Relaxed structures: InGaN2

Biaxial strain was applied to InGaN2 in the (11-20) plane. Positive strain is tensile. Indices refer to the conventional cell of the ordered crystal (P3m1). The atoms and the rest of the lattice relaxed, so that the only stress is the imposed one.

InGaN2 (P3m1), -3% biaxial strain in the (11-20) plane, relaxed in PBEsol (VASP):
{"group": "Cm", "cell": {"a": 5.635, "b": 3.448, "c": 16.01, "beta": 90.0}, "sites": [["Ga", "2a", 0.0005, 0, 0.8198], ["Ga", "2a", 0.0006, 0, 0.5132], ["Ga", "2a", 0.1668, 0.5, 0.6665], ["In", "2a", 0.0033, 0, 0.1658], ["In", "2a", 0.1627, 0.5, 0.346], ["In", "2a", 0.1633, 0.5, 0.9858], ["N", "2a", 0.0063, 0, 0.633], ["N", "2a", 0.007, 0, 0.2977], ["N", "2a", 0.0078, 0, 0.9385], ["N", "2a", 0.1591, 0.5, 0.1177], ["N", "2a", 0.1611, 0.5, 0.7863], ["N", "2a", 0.1614, 0.5, 0.4797]]}

InGaN2 (P3m1), -1.5% biaxial strain in the (11-20) plane, relaxed in PBEsol (VASP):
{"group": "Cm", "cell": {"a": 5.722, "b": 3.398, "c": 16.258, "beta": 90.0}, "sites": [["Ga", "2a", 0.0002, 0, 0.5136], ["Ga", "2a", 0.0002, 0, 0.8204], ["Ga", "2a", 0.1668, 0.5, 0.6671], ["In", "2a", 0.0016, 0, 0.1664], ["In", "2a", 0.1649, 0.5, 0.3465], ["In", "2a", 0.165, 0.5, 0.9865], ["N", "2a", 0.0028, 0, 0.6324], ["N", "2a", 0.0032, 0, 0.2971], ["N", "2a", 0.0034, 0, 0.9379], ["N", "2a", 0.1633, 0.5, 0.1172], ["N", "2a", 0.1643, 0.5, 0.7858], ["N", "2a", 0.1644, 0.5, 0.4791]]}

InGaN2 (P3m1), +1.5% biaxial strain in the (11-20) plane, relaxed in PBEsol (VASP):
{"group": "Cm", "cell": {"a": 5.896, "b": 3.316, "c": 16.753, "beta": 90.0}, "sites": [["Ga", "2a", 0.0001, 0, 0.1786], ["Ga", "2a", 0.3334, 0, 0.332], ["Ga", "2a", 0.4999, 0.5, 0.4856], ["In", "2a", 0.0016, 0, 0.8329], ["In", "2a", 0.3317, 0, 0.0127], ["In", "2a", 0.3319, 0, 0.6529], ["N", "2a", 0.002, 0, 0.3684], ["N", "2a", 0.0028, 0, 0.0627], ["N", "2a", 0.0029, 0, 0.7038], ["N", "2a", 0.3306, 0, 0.8836], ["N", "2a", 0.3315, 0, 0.5219], ["N", "2a", 0.3315, 0, 0.2149]]}

InGaN2 (P3m1), +3% biaxial strain in the (11-20) plane, relaxed in PBEsol (VASP):
{"group": "Cm", "cell": {"a": 5.984, "b": 3.285, "c": 17.0, "beta": 90.0}, "sites": [["Ga", "2a", 0.3338, 0, 0.3317], ["Ga", "2a", 0.4996, 0.5, 0.4853], ["Ga", "2a", 0.5, 0.5, 0.1781], ["In", "2a", 0.0029, 0, 0.8327], ["In", "2a", 0.3303, 0, 0.0125], ["In", "2a", 0.331, 0, 0.6529], ["N", "2a", 0.0034, 0, 0.3687], ["N", "2a", 0.0049, 0, 0.0629], ["N", "2a", 0.0054, 0, 0.7041], ["N", "2a", 0.3284, 0, 0.8838], ["N", "2a", 0.3301, 0, 0.5222], ["N", "2a", 0.3303, 0, 0.2151]]}

InGaN2 (P3m1), +3% biaxial strain in the (11-20) plane, other dimensions held, relaxed in PBEsol (VASP):
{"group": "Cm", "cell": {"a": 5.984, "b": 3.354, "c": 17.0, "beta": 90.0}, "sites": [["Ga", "2a", 0.3338, 0, 0.3318], ["Ga", "2a", 0.4994, 0.5, 0.4855], ["Ga", "2a", 0.4998, 0.5, 0.1781], ["In", "2a", 0.0016, 0, 0.8332], ["In", "2a", 0.3316, 0, 0.0128], ["In", "2a", 0.3321, 0, 0.6535], ["N", "2a", 0.0018, 0, 0.3685], ["N", "2a", 0.0029, 0, 0.0623], ["N", "2a", 0.0033, 0, 0.7038], ["N", "2a", 0.3304, 0, 0.8834], ["N", "2a", 0.3315, 0, 0.5222], ["N", "2a", 0.3317, 0, 0.2148]]}
